Relaxed structures: ZrRu2Si2

Films of ZrRu2Si2 with (100) faces were cut to different thicknesses. Each has the bulk's composition, and bare surfaces. Indices refer to the conventional cell of the ordered crystal (I4/mmm). The in-plane lattice was held at the bulk's, and all atoms relaxed.

ZrRu2Si2 (I4/mmm), relaxed in r2SCAN+SOC:
{"group": "I4/mmm", "cell": {"a": 4.077, "c": 9.333}, "sites": [["Ru", "4d", 0, 0.5, 0.25], ["Si", "4e", 0, 0, 0.3732], ["Zr", "2a", 0, 0, 0]]}

The (100) surface of ZrRu2Si2 (I4/mmm), 4.1 Å film, relaxed in r2SCAN:
10
Lattice="9.3313 0 0 0 4.0775 0 0 0 15.0251" pbc="T T F"
Si 1.361 2.039 6.281
Si 7.97 2.039 6.281
Ru 2.51 0 6.501
Ru 6.822 0 6.501
Zr 4.666 2.039 7.353
Zr 0 0 7.672
Ru 2.156 2.039 8.525
Ru 7.175 2.039 8.525
Si 3.304 0 8.744
Si 6.027 0 8.744

The (100) surface of ZrRu2Si2 (I4/mmm), 4.1 Å film, relaxed in PBEsol:
10
Lattice="9.3325 0 0 0 4.0503 0 0 0 15.0251" pbc="T T F"
Si 1.344 2.025 6.289
Si 7.989 2.025 6.289
Ru 2.519 0 6.507
Ru 6.814 0 6.507
Zr 4.666 2.025 7.317
Zr 0 0 7.708
Ru 2.148 2.025 8.518
Ru 7.185 2.025 8.518
Si 3.322 0 8.737
Si 6.01 0 8.737

The (100) surface of ZrRu2Si2 (I4/mmm), 4.1 Å film, relaxed in r2SCAN+SOC:
10
Lattice="9.3342 0 0 0 4.0769 0 0 0 15.0251" pbc="T T F"
Si 1.363 2.038 6.279
Si 7.971 2.038 6.279
Ru 2.513 0 6.502
Ru 6.822 0 6.502
Zr 4.667 2.038 7.358
Zr 0 0 7.668
Ru 2.155 2.038 8.523
Ru 7.18 2.038 8.523
Si 3.304 0 8.747
Si 6.03 0 8.747

The (100) surface of ZrRu2Si2 (I4/mmm), 6.1 Å film, relaxed in r2SCAN:
15
Lattice="9.3313 0 0 0 4.0775 0 0 0 17.0503" pbc="T T F"
Si 1.2 2.039 6.416
Si 8.131 2.039 6.416
Ru 2.385 0 6.493
Ru 6.946 0 6.493
Zr 4.666 2.039 6.884
Zr 0 0 8.525
Si 3.444 0 8.525
Si 5.887 0 8.525
Ru 2.258 2.039 8.525
Ru 7.073 2.039 8.525
Zr 4.666 2.039 10.167
Ru 2.385 0 10.557
Ru 6.946 0 10.557
Si 1.2 2.039 10.634
Si 8.131 2.039 10.634

The (100) surface of ZrRu2Si2 (I4/mmm), 6.1 Å film, relaxed in PBEsol:
15
Lattice="9.3325 0 0 0 4.0503 0 0 0 17.0503" pbc="T T F"
Si 1.197 2.025 6.422
Si 8.136 2.025 6.422
Ru 2.395 0 6.501
Ru 6.937 0 6.501
Zr 4.666 2.025 6.896
Zr 0 0 8.525
Si 3.456 0 8.525
Si 5.877 0 8.525
Ru 2.253 2.025 8.525
Ru 7.08 2.025 8.525
Zr 4.666 2.025 10.155
Ru 2.395 0 10.549
Ru 6.937 0 10.549
Si 1.197 2.025 10.628
Si 8.136 2.025 10.628

The (100) surface of ZrRu2Si2 (I4/mmm), 6.1 Å film, relaxed in r2SCAN+SOC:
15
Lattice="9.3342 0 0 0 4.0769 0 0 0 17.0503" pbc="T T F"
Si 1.2 2.038 6.416
Si 8.134 2.038 6.416
Ru 2.386 0 6.493
Ru 6.949 0 6.493
Zr 4.667 2.038 6.884
Zr 0 0 8.525
Si 3.446 0 8.525
Si 5.888 0 8.525
Ru 2.258 2.038 8.525
Ru 7.076 2.038 8.525
Zr 4.667 2.038 10.166
Ru 2.386 0 10.557
Ru 6.949 0 10.557
Si 1.2 2.038 10.634
Si 8.134 2.038 10.634

The (100) surface of ZrRu2Si2 (I4/mmm), 8.1 Å film, relaxed in r2SCAN:
20
Lattice="9.3313 0 0 0 4.0775 0 0 0 19.0754" pbc="T T F"
Si 1.217 2.039 6.425
Si 8.114 2.039 6.425
Ru 2.437 0 6.483
Ru 6.894 0 6.483
Zr 4.666 2.039 6.858
Zr 0 0 8.477
Si 3.477 0 8.546
Si 5.854 0 8.546
Ru 2.332 2.039 8.513
Ru 6.999 2.039 8.513
Si 1.188 2.039 10.53
Si 8.143 2.039 10.53
Ru 2.333 0 10.562
Ru 6.998 0 10.562
Zr 4.666 2.039 10.598
Zr 0 0 12.218
Ru 2.228 2.039 12.592
Ru 7.103 2.039 12.592
Si 3.448 0 12.65
Si 5.883 0 12.65

The (100) surface of ZrRu2Si2 (I4/mmm), 8.1 Å film, relaxed in PBEsol:
20
Lattice="9.3325 0 0 0 4.0503 0 0 0 19.0754" pbc="T T F"
Si 1.216 2.025 6.44
Si 8.117 2.025 6.44
Ru 2.453 0 6.499
Ru 6.88 0 6.499
Zr 4.666 2.025 6.879
Zr 0 0 8.467
Ru 2.335 2.025 8.518
Ru 6.998 2.025 8.518
Si 3.488 0 8.559
Si 5.845 0 8.559
Si 1.179 2.025 10.516
Si 8.154 2.025 10.516
Ru 2.332 0 10.557
Ru 7.001 0 10.557
Zr 4.666 2.025 10.609
Zr 0 0 12.196
Si 3.45 0 12.636
Si 5.882 0 12.636
Ru 2.213 2.025 12.576
Ru 7.119 2.025 12.576

The (100) surface of ZrRu2Si2 (I4/mmm), 8.1 Å film, relaxed in r2SCAN+SOC:
20
Lattice="9.3342 0 0 0 4.0769 0 0 0 19.0754" pbc="T T F"
Si 1.217 2.038 6.425
Si 8.118 2.038 6.425
Ru 2.433 0 6.483
Ru 6.901 0 6.483
Zr 4.667 2.038 6.863
Zr 0 0 8.477
Si 3.479 0 8.544
Si 5.856 0 8.544
Ru 2.332 2.038 8.514
Ru 7.002 2.038 8.514
Si 1.188 2.038 10.532
Si 8.146 2.038 10.532
Ru 2.335 0 10.562
Ru 6.999 0 10.562
Zr 4.667 2.038 10.598
Zr 0 0 12.212
Si 3.45 0 12.65
Si 5.884 0 12.65
Ru 2.234 2.038 12.593
Ru 7.1 2.038 12.593
